Relaxed structures: B3N2P

In B3N2P, every P atom was replaced by As or Sb. Each began in the structure of B3N2P, and the atoms and the lattice relaxed within its symmetry.

B3N2P (R32), relaxed in rev-vdW-DF2 (VASP):
{"group": "R32", "cell": {"a": 4.443, "c": 26.31}, "sites": [["B", "9d", 0, 0.3231, 0], ["B", "9e", 0, 0.3333, 0.5], ["N", "3a", 0, 0, 0], ["N", "9e", 0, 0.6665, 0.5], ["P", "6c", 0, 0, 0.3769]]}

B3N2P (R32), relaxed in LDA (GPAW):
{"group": "R32", "cell": {"a": 4.397, "c": 25.833}, "sites": [["B", "9d", 0, 0.3239, 0], ["B", "9e", 0, 0.3332, 0.5], ["N", "3a", 0, 0, 0], ["N", "9e", 0, 0.6665, 0.5], ["P", "6c", 0, 0, 0.3776]]}

B3N2As (R32), relaxed in rev-vdW-DF2 (VASP):
{"group": "R32", "cell": {"a": 4.424, "c": 28.192}, "sites": [["As", "6c", 0, 0, 0.3823], ["B", "9d", 0, 0.3246, 0], ["B", "9e", 0, 0.3334, 0.5], ["N", "3a", 0, 0, 0], ["N", "9e", 0, 0.6666, 0.5]]}

B3N2As (R32), relaxed in LDA (GPAW):
{"group": "R32", "cell": {"a": 4.38, "c": 27.509}, "sites": [["As", "6c", 0, 0, 0.3826], ["B", "9d", 0, 0.3254, 0], ["B", "9e", 0, 0.3333, 0.5], ["N", "3a", 0, 0, 0], ["N", "9e", 0, 0.6666, 0.5]]}

B3N2Sb (R32), unstable to distortion according to a learned potential, relaxed in rev-vdW-DF2 (VASP):
{"group": "R32", "cell": {"a": 4.394, "c": 31.461}, "sites": [["B", "9d", 0, 0.3277, 0], ["B", "9e", 0, 0.3334, 0.5], ["N", "3a", 0, 0, 0], ["N", "9e", 0, 0.6667, 0.5], ["Sb", "6c", 0, 0, 0.3888]]}

B3N2As (R32), held on the lattice of B3N2P, relaxed in r2SCAN+rVV10 (VASP):
{"group": "R32", "cell": {"a": 4.433, "c": 26.433}, "sites": [["As", "6c", 0, 0, 0.3836], ["B", "9d", 0, 0.3222, 0], ["B", "9e", 0, 0.3335, 0.5], ["N", "3a", 0, 0, 0], ["N", "9e", 0, 0.6663, 0.5]]}

B3N2As (R32), held on the lattice of B3N2P, relaxed in rev-vdW-DF2 (VASP):
{"group": "R32", "cell": {"a": 4.443, "c": 26.302}, "sites": [["As", "6c", 0, 0, 0.3846], ["B", "9d", 0, 0.323, 0], ["B", "9e", 0, 0.3335, 0.5], ["N", "3a", 0, 0, 0], ["N", "9e", 0, 0.6663, 0.5]]}
